Relaxed structures: Sc2TaNbRu4Si4

Shear strain was applied to Sc2TaNbRu4Si4 between [001] and [100]. The strain is the decrease of the right angle between them, in hundredths of a radian. Indices refer to the conventional cell of the ordered crystal (Pm). Only the atoms relaxed in the strained cells.

Sc2TaNbRu4Si4 (Pm), relaxed in PBE (VASP):
{"group": "Pm", "cell": {"a": 6.324, "b": 4.011, "c": 7.287, "beta": 90.03}, "sites": [["Nb", "1b", 0.7363, 0.5, 0.8186], ["Ru", "1a", 0.4042, 0, 0.9404], ["Ru", "1a", 0.9159, 0, 0.5546], ["Ru", "1b", 0.0868, 0.5, 0.0578], ["Ru", "1b", 0.5936, 0.5, 0.44], ["Sc", "1a", 0.7588, 0, 0.1877], ["Sc", "1b", 0.2413, 0.5, 0.6877], ["Si", "1a", 0.0231, 0, 0.8784], ["Si", "1a", 0.5393, 0, 0.6199], ["Si", "1b", 0.4626, 0.5, 0.1197], ["Si", "1b", 0.9753, 0.5, 0.3785], ["Ta", "1a", 0.2629, 0, 0.3168]]}

Sc2TaNbRu4Si4 (Pm), +1.12% shear strain between [001] and [100], relaxed in PBE (VASP):
{"group": "Pm", "cell": {"a": 6.324, "b": 4.011, "c": 7.287, "beta": 90.61}, "sites": [["Nb", "1b", 0.737, 0.5, 0.1827], ["Ru", "1a", 0.4039, 0, 0.0591], ["Ru", "1a", 0.9151, 0, 0.4446], ["Ru", "1b", 0.0859, 0.5, 0.943], ["Ru", "1b", 0.5933, 0.5, 0.5606], ["Sc", "1a", 0.7592, 0, 0.8115], ["Sc", "1b", 0.2416, 0.5, 0.3131], ["Si", "1a", 0.0238, 0, 0.122], ["Si", "1a", 0.5387, 0, 0.3796], ["Si", "1b", 0.462, 0.5, 0.8809], ["Si", "1b", 0.9759, 0.5, 0.6211], ["Ta", "1a", 0.2636, 0, 0.6819]]}

Sc2TaNbRu4Si4 (Pm), +2.25% shear strain between [001] and [100], relaxed in PBE (VASP):
{"group": "Pm", "cell": {"a": 6.324, "b": 4.011, "c": 7.288, "beta": 91.26}, "sites": [["Nb", "1b", 0.7377, 0.5, 0.1841], ["Ru", "1a", 0.4036, 0, 0.0586], ["Ru", "1a", 0.9143, 0, 0.4437], ["Ru", "1b", 0.085, 0.5, 0.9436], ["Ru", "1b", 0.593, 0.5, 0.5613], ["Sc", "1a", 0.7597, 0, 0.8107], ["Sc", "1b", 0.2419, 0.5, 0.3139], ["Si", "1a", 0.0244, 0, 0.1222], ["Si", "1a", 0.5381, 0, 0.3792], ["Si", "1b", 0.4615, 0.5, 0.8815], ["Si", "1b", 0.9766, 0.5, 0.6206], ["Ta", "1a", 0.2643, 0, 0.6807]]}

Sc2TaNbRu4Si4 (Pm), +3.38% shear strain between [001] and [100], relaxed in PBE (VASP):
{"group": "Pm", "cell": {"a": 6.325, "b": 4.011, "c": 7.288, "beta": 91.91}, "sites": [["Nb", "1b", 0.7385, 0.5, 0.1856], ["Ru", "1a", 0.4031, 0, 0.0582], ["Ru", "1a", 0.9135, 0, 0.4425], ["Ru", "1b", 0.084, 0.5, 0.944], ["Ru", "1b", 0.5929, 0.5, 0.562], ["Sc", "1a", 0.7601, 0, 0.8098], ["Sc", "1b", 0.2422, 0.5, 0.3146], ["Si", "1a", 0.025, 0, 0.1223], ["Si", "1a", 0.5374, 0, 0.379], ["Si", "1b", 0.4611, 0.5, 0.8824], ["Si", "1b", 0.9773, 0.5, 0.6199], ["Ta", "1a", 0.265, 0, 0.6797]]}
